Relaxed structures: GeSi3C3Sn

One point defect at a time was put into GeSi3C3Sn: C vacancy (site 2 of 3); Si vacancy (site 2 of 3); Ge vacancy. The perfect cell has 32 atoms. Its lattice was held, and the atoms relaxed.

GeSi3C3Sn (P3m1), relaxed in PBEsol (VASP):
{"group": "P3m1", "cell": {"a": 3.367, "c": 11.339}, "sites": [["C", "1b", "1/3", "2/3", 0.5265], ["C", "1b", "1/3", "2/3", 0.9581], ["C", "1c", "2/3", "1/3", 0.7436], ["Ge", "1a", 0, 0, 0.2595], ["Si", "1b", "1/3", "2/3", 0.36], ["Si", "1b", "1/3", "2/3", 0.7935], ["Si", "1c", "2/3", "1/3", 0.5762], ["Sn", "1a", 0, 0, 0.0307]]}

A neutral C vacancy (site 2 of 3) in GeSi3C3Sn (P3m1), 32-atom cell, relaxed in PBEsol (VASP):
{"group": "P3m1", "cell": {"a": 6.734, "c": 11.339}, "sites": [["C", "1a", 0, 0, 0.0491], ["C", "1c", "2/3", "1/3", 0.2595], ["C", "3d", 0.0006, 0.5003, 0.4794], ["C", "3d", 0.1683, 0.3366, 0.2618], ["C", "3d", 0.5, 0.0001, 0.0464], ["Ge", "1b", "1/3", "2/3", 0.7434], ["Ge", "3d", 0.2652, 0.1326, 0.7375], ["Si", "1a", 0, 0, 0.2132], ["Si", "1a", 0, 0, 0.5242], ["Si", "1c", "2/3", "1/3", 0.4254], ["Si", "3d", 0.0013, 0.5006, 0.2095], ["Si", "3d", 0.1754, 0.3508, 0.4298], ["Si", "3d", 0.5086, 0.0172, 0.6452], ["Sn", "1b", "1/3", "2/3", 0.975], ["Sn", "3d", 0.3336, 0.1668, 0.9719]]}

A neutral Si vacancy (site 2 of 3) in GeSi3C3Sn (P3m1), 32-atom cell, relaxed in PBEsol (VASP):
{"group": "P3m1", "cell": {"a": 6.734, "c": 11.339}, "sites": [["C", "1a", 0, 0, 0.0462], ["C", "1a", 0, 0, 0.4638], ["C", "1c", "2/3", "1/3", 0.2562], ["C", "3d", 0.1689, 0.3379, 0.2571], ["C", "3d", 0.5008, 0.0016, 0.0421], ["C", "3d", 0.5013, 0.0026, 0.4755], ["Ge", "1b", "1/3", "2/3", 0.7427], ["Ge", "3d", 0.2664, 0.1332, 0.7353], ["Si", "1a", 0, 0, 0.2115], ["Si", "1c", "2/3", "1/3", 0.4225], ["Si", "3d", 0.0028, 0.5014, 0.2065], ["Si", "3d", 0.1604, 0.3208, 0.4253], ["Si", "3d", 0.508, 0.0159, 0.6397], ["Sn", "1b", "1/3", "2/3", 0.9739], ["Sn", "3d", 0.3318, 0.1659, 0.9688]]}

A neutral Ge vacancy in GeSi3C3Sn (P3m1), 32-atom cell, relaxed in PBEsol (VASP):
{"group": "P3m1", "cell": {"a": 6.734, "c": 11.339}, "sites": [["C", "1a", 0, 0, 0.0416], ["C", "1a", 0, 0, 0.4758], ["C", "1c", "2/3", "1/3", 0.2596], ["C", "3d", 0.0047, 0.5023, 0.4775], ["C", "3d", 0.0075, 0.5037, 0.0411], ["C", "3d", 0.1663, 0.3326, 0.2561], ["Ge", "3d", 0.3533, 0.1767, 0.7405], ["Si", "1a", 0, 0, 0.2052], ["Si", "1a", 0, 0, 0.641], ["Si", "1c", "2/3", "1/3", 0.429], ["Si", "3d", 0.0017, 0.5008, 0.2043], ["Si", "3d", 0.0803, 0.5401, 0.6424], ["Si", "3d", 0.1677, 0.3355, 0.4223], ["Sn", "1b", "1/3", "2/3", 0.9455], ["Sn", "3d", 0.3355, 0.1677, 0.9724]]}
